Triclinic Zr3S2Te3Se from first principles

This crystal was modelled from Zr3S2Se4 (R3; itself made from ZrSe2 by substitution) by replacing 75% of the Se by Te in an ordered pattern.

Method
VASP relaxed the cell in r2SCAN+D3(BJ), with PBE PAW potentials (S, Se, Zr_sv, Te), a 450 eV cutoff, Gaussian smearing of 0.1 eV. That geometry also served for the hybrid HSE06+D3(BJ) (VASP).

Computing times, on virtual CPUs of a shared AMD EPYC server
Method | k-points | One run
r2SCAN+D3(BJ) (VASP) | 6×6×6 | not given
r2SCAN+D3(BJ) (GPAW) | 6×6×6 | 18 min on 8 CPUs
HSE06+D3(BJ) (VASP) | 4×4×4 | not given
One run is the wall time to compute the 9-atom cell from scratch, at fixed geometry with those k-points, plus any analysis of its bands, orbitals and charges, which differs between methods.

Spin-orbit coupling is left out of the properties listed below, though the crystal holds Te. The formation energy's elemental references include the S8 molecule.

Properties
Band gap (eV): r2SCAN+D3(BJ) gives 0.13, HSE06+D3(BJ) gives 0.41
Formation energy (eV/atom): r2SCAN+D3(BJ) gives −1.402
Volume per atom (Å³): r2SCAN+D3(BJ) gives 27.88

Stability
Its r2SCAN+D3(BJ) energy of mixing from Zr3S2Se4 and Zr3S2Te4 in the R3 structure is +4 meV/atom.

Structure
{"space_group": "P1 (No. 1)", "abc_angstrom": [6.66, 6.669, 7.453], "angles": [89.04, 64.64, 60.08], "sites": [["S", "1a", 0.4752, 0.2638, 0.7823], ["S", "1a", 0.136, 0.9406, 0.7825], ["Se", "1a", 0.8522, 0.7326, 0.225], ["Te", "1a", 0.8416, 0.584, 0.7124], ["Te", "1a", 0.4985, 0.4206, 0.2713], ["Te", "1a", 0.1691, 0.0712, 0.2712], ["Zr", "1a", 0.3281, 0.6618, 0.9837], ["Zr", "1a", 0.0207, 0.3231, 0.9836], ["Zr", "1a", 0.6787, 0.0024, 0.988]]}